Relaxed structures: Ag2ZnSnS4

In Ag2ZnSnS4, every Zn atom was replaced by Ca or Cd. Each began in the structure of Ag2ZnSnS4, and the atoms and the lattice relaxed within its symmetry.

Ag2ZnSnS4 (I-42m), relaxed in TM (VASP):
{"group": "I-42m", "cell": {"a": 5.411, "c": 12.314}, "sites": [["Ag", "4d", 0, 0.5, 0.25], ["S", "8i", 0.2432, 0.2432, 0.1149], ["Sn", "2b", 0, 0, 0.5], ["Zn", "2a", 0, 0, 0]]}

Ag2CaSnS4 (I-42m), relaxed in LDA (SIESTA):
{"group": "I-42m", "cell": {"a": 6.103, "c": 10.396}, "sites": [["Ag", "4d", 0, 0.5, 0.25], ["Ca", "2a", 0, 0, 0], ["S", "8i", 0.23, 0.23, 0.6328], ["Sn", "2b", 0, 0, 0.5]]}

Ag2CdSnS4 (I-42m), relaxed in PBEsol (Quantum ESPRESSO):
{"group": "I-42m", "cell": {"a": 5.696, "c": 11.661}, "sites": [["Ag", "4d", 0, 0.5, 0.25], ["Cd", "2a", 0, 0, 0], ["S", "8i", 0.2415, 0.2415, 0.6244], ["Sn", "2b", 0, 0, 0.5]]}

Ag2CdSnS4 (I-42m), relaxed in TM (VASP):
{"group": "I-42m", "cell": {"a": 5.691, "c": 11.967}, "sites": [["Ag", "4d", 0, 0.5, 0.25], ["Cd", "2a", 0, 0, 0], ["S", "8i", 0.2397, 0.2397, 0.6218], ["Sn", "2b", 0, 0, 0.5]]}

Ag2CdSnS4 (I-42m), relaxed in LDA (SIESTA):
{"group": "I-42m", "cell": {"a": 5.664, "c": 11.627}, "sites": [["Ag", "4d", 0, 0.5, 0.25], ["Cd", "2a", 0, 0, 0], ["S", "8i", 0.2439, 0.2439, 0.6254], ["Sn", "2b", 0, 0, 0.5]]}

Ag2CdSnS4 (I-42m), held on the lattice of Ag2ZnSnS4, relaxed in TM (VASP):
{"group": "I-42m", "cell": {"a": 5.41, "c": 12.314}, "sites": [["Ag", "4d", 0, 0.5, 0.25], ["Cd", "2a", 0, 0, 0], ["S", "8i", 0.2417, 0.2417, 0.6223], ["Sn", "2b", 0, 0, 0.5]]}

Ag2CdSnS4 (I-42m), held on the lattice of Ag2ZnSnS4, relaxed in LDA (SIESTA):
{"group": "I-42m", "cell": {"a": 5.444, "c": 11.831}, "sites": [["Ag", "4d", 0, 0.5, 0.25], ["Cd", "2a", 0, 0, 0], ["S", "8i", 0.2452, 0.2452, 0.6253], ["Sn", "2b", 0, 0, 0.5]]}
